Crystal record: SrCa2Zn (P4/mmm)

This crystal was modelled from SrCa2Ga (P4/mmm) by replacing Ga by Zn.

Our DFT code relaxed the cell in r2SCAN, with our DFT code's soft PAW datasets, plane waves to 500 eV, Gaussian smearing of 0.1 eV. A copy was also relaxed with the hybrid HSE06 (our DFT code).

Computing times, on virtual CPUs of a shared AMD EPYC server
Method | k-points | One run
r2SCAN (our DFT code) | 10×10×4 | 42 s on 1 CPU
r2SCAN+rVV10 (VASP) | 10×10×4 | not given
OFR2 (VASP) | 10×10×4 | not given
HSE06 (our DFT code) | 8×8×3 | 47 s on 2 CPUs
HSE12s (our DFT code) | 8×8×3 | 54 s on 2 CPUs
One run is the wall time to compute the 4-atom cell from scratch, at fixed geometry with those k-points, plus any analysis of its bands, orbitals and charges, which differs between methods.

The plasma energy is the unscreened one, from the bands' slopes on the Fermi surface, which was sampled on a fine grid of its own, and not on the k-mesh. It is not the plasmon's energy, which is shifted by transitions between bands. Among metals that have been measured, Drude fits to optical data mostly come within 10% of such values for simple and noble metals. They are up to about 40% lower for transition metals and their compounds, and lower still for strongly correlated ones. The mean over directions is a root mean square. The resistivity is only the part that phonons cause in a perfect, ordered crystal, by the Boltzmann equation with harmonic phonons and no thermal expansion. In tests, half of 74 compounds measured 1.1 to 2 times r2SCAN's value, or 1.2 to 2.1 times PBEsol's, in part from their defects. A quarter measured more, carbides often several times as much, and a few about a third less than was computed. The mean over directions is the inverse of the mean conductivity, and is near a polycrystal's value. HSE06 tends to make a metal's bands too wide and its moments too large, so a GGA is often nearer to measurement.

The crystal is tetragonal (P4/mmm). Its primitive cell in extended XYZ format, in Å:
4
Lattice="3.806 0 0 0 3.806 0 0 0 9.956" pbc="T T T"
Ca 1.903 1.903 3.237
Ca 1.903 1.903 6.719
Zn 0 0 4.978
Sr 0 0 0

At 0 K, r2SCAN finds no imaginary vibration in a supercell of 128 atoms.

Method | Formation energy (eV/atom) | Volume per atom (Å³) | Resistivity from phonons at 300 K (mean over directions), in μΩ cm | Drude plasma energy (mean over directions), in eV
r2SCAN | −0.094 | 36.05 | 19.4 | 3.91
HSE06 | −0.075 | 37.11 | n/a | n/a

It has no band gap in r2SCAN. It has none in HSE06 or HSE12s either. Local-orbital LDA in the program SIESTA disagrees on the volume per atom, giving 31.53 Å³. LDA in the program VASP disagrees on the volume per atom, giving 32.16 Å³.